Relaxed structures from a DFT study of 2H-MoS2 (P63/mmc) with Nb on 2% of the Mo sites (3.7×10²⁰ cm⁻³); bulk layered crystal, periodic array of neutral dopants, at the undoped r2SCAN+rVV10 lattice

They can include metastable forms, forms that only their symmetry keeps from distorting, and reference structures, such as a clean host or a free molecule. Many lattices were held, and may come from another functional.

A doped cell (49 Mo, 1 Nb and 100 S atoms), relaxed in r2SCAN+rVV10 on the undoped crystal's lattice:
150
Lattice="0 0 -12.4361 7.933 -13.7404 0 -7.933 -13.7404 0" pbc="T T T"
S 0 -23.777 -10.9
S -1.589 -21.057 -10.885
S 1.589 -21.057 -10.885
S -3.171 -18.319 -10.885
S 0 -18.317 -10.885
S 3.171 -18.319 -10.885
S -4.751 -15.581 -10.885
S -1.584 -15.574 -10.885
S 1.584 -15.574 -10.885
S 4.751 -15.581 -10.885
S -6.312 -12.844 -10.9
S -3.162 -12.828 -10.885
S 0 -12.827 -10.885
S 3.162 -12.828 -10.885
S 6.312 -12.844 -10.9
S -4.76 -10.077 -10.879
S -1.586 -10.077 -10.883
S 1.586 -10.077 -10.883
S 4.76 -10.077 -10.879
S -3.174 -7.328 -10.883
S 0 -7.328 -10.883
S 3.174 -7.328 -10.883
S -1.587 -4.58 -10.883
S 1.587 -4.58 -10.883
S 0 -1.832 -10.879
Nb 0 -25.649 -9.327
Mo -1.592 -22.882 -9.327
Mo 1.592 -22.882 -9.327
Mo -3.173 -20.146 -9.327
Mo 0 -20.145 -9.327
Mo 3.173 -20.146 -9.327
Mo -4.754 -17.408 -9.327
Mo -1.585 -17.403 -9.327
Mo 1.585 -17.403 -9.327
Mo 4.754 -17.408 -9.327
Mo -6.333 -14.67 -9.327
Mo -3.166 -14.66 -9.327
Mo 0 -14.659 -9.327
Mo 3.166 -14.66 -9.327
Mo 6.333 -14.67 -9.327
Mo -4.741 -11.913 -9.327
Mo -1.581 -11.911 -9.327
Mo 1.581 -11.911 -9.327
Mo 4.741 -11.913 -9.327
Mo -3.174 -9.16 -9.327
Mo 0 -9.161 -9.327
Mo 3.174 -9.16 -9.327
Mo -1.587 -6.412 -9.327
Mo 1.587 -6.412 -9.327
Mo 0 -3.664 -9.327
S 0 -23.777 -7.754
S -1.589 -21.057 -7.77
S 1.589 -21.057 -7.77
S -3.171 -18.319 -7.769
S 0 -18.317 -7.769
S 3.171 -18.319 -7.769
S -4.751 -15.581 -7.77
S -1.584 -15.574 -7.769
S 1.584 -15.574 -7.769
S 4.751 -15.581 -7.77
S -6.312 -12.844 -7.754
S -3.162 -12.828 -7.77
S 0 -12.827 -7.769
S 3.162 -12.828 -7.77
S 6.312 -12.844 -7.754
S -4.76 -10.077 -7.775
S -1.586 -10.077 -7.771
S 1.586 -10.077 -7.771
S 4.76 -10.077 -7.775
S -3.174 -7.328 -7.771
S 0 -7.328 -7.771
S 3.174 -7.328 -7.771
S -1.587 -4.58 -7.771
S 1.587 -4.58 -7.771
S 0 -1.832 -7.775
S 0 -25.649 -4.668
S -1.587 -22.901 -4.667
S 1.587 -22.901 -4.667
S -3.173 -20.153 -4.667
S 0 -20.153 -4.667
S 3.173 -20.153 -4.667
S -4.76 -17.404 -4.667
S -1.587 -17.405 -4.666
S 1.587 -17.405 -4.666
S 4.76 -17.404 -4.667
S -6.347 -14.656 -4.667
S -3.174 -14.656 -4.667
S 0 -14.656 -4.666
S 3.174 -14.656 -4.667
S 6.347 -14.656 -4.667
S -4.76 -11.908 -4.667
S -1.587 -11.908 -4.667
S 1.587 -11.908 -4.667
S 4.76 -11.908 -4.667
S -3.173 -9.16 -4.667
S 0 -9.16 -4.667
S 3.173 -9.16 -4.667
S -1.587 -6.412 -4.667
S 1.587 -6.412 -4.667
S 0 -3.664 -4.667
Mo 0 -23.817 -3.109
Mo -1.587 -21.069 -3.109
Mo 1.587 -21.069 -3.109
Mo -3.174 -18.321 -3.109
Mo 0 -18.321 -3.109
Mo 3.174 -18.321 -3.109
Mo -4.76 -15.572 -3.109
Mo -1.587 -15.572 -3.109
Mo 1.587 -15.572 -3.109
Mo 4.76 -15.572 -3.109
Mo -6.347 -12.824 -3.109
Mo -3.174 -12.824 -3.109
Mo 0 -12.824 -3.109
Mo 3.174 -12.824 -3.109
Mo 6.347 -12.824 -3.109
Mo -4.76 -10.076 -3.109
Mo -1.587 -10.076 -3.109
Mo 1.587 -10.076 -3.109
Mo 4.76 -10.076 -3.109
Mo -3.173 -7.328 -3.109
Mo 0 -7.328 -3.109
Mo 3.173 -7.328 -3.109
Mo -1.586 -4.58 -3.109
Mo 1.586 -4.58 -3.109
Mo 0 -1.832 -3.109
S 0 -25.649 -1.551
S -1.587 -22.901 -1.551
S 1.587 -22.901 -1.551
S -3.173 -20.153 -1.551
S 0 -20.153 -1.551
S 3.173 -20.153 -1.551
S -4.76 -17.404 -1.551
S -1.587 -17.405 -1.552
S 1.587 -17.405 -1.552
S 4.76 -17.404 -1.551
S -6.347 -14.656 -1.551
S -3.174 -14.656 -1.551
S 0 -14.656 -1.552
S 3.174 -14.656 -1.551
S 6.347 -14.656 -1.551
S -4.76 -11.908 -1.551
S -1.587 -11.908 -1.551
S 1.587 -11.908 -1.551
S 4.76 -11.908 -1.551
S -3.173 -9.16 -1.551
S 0 -9.16 -1.551
S 3.173 -9.16 -1.551
S -1.587 -6.412 -1.551
S 1.587 -6.412 -1.551
S 0 -3.664 -1.551
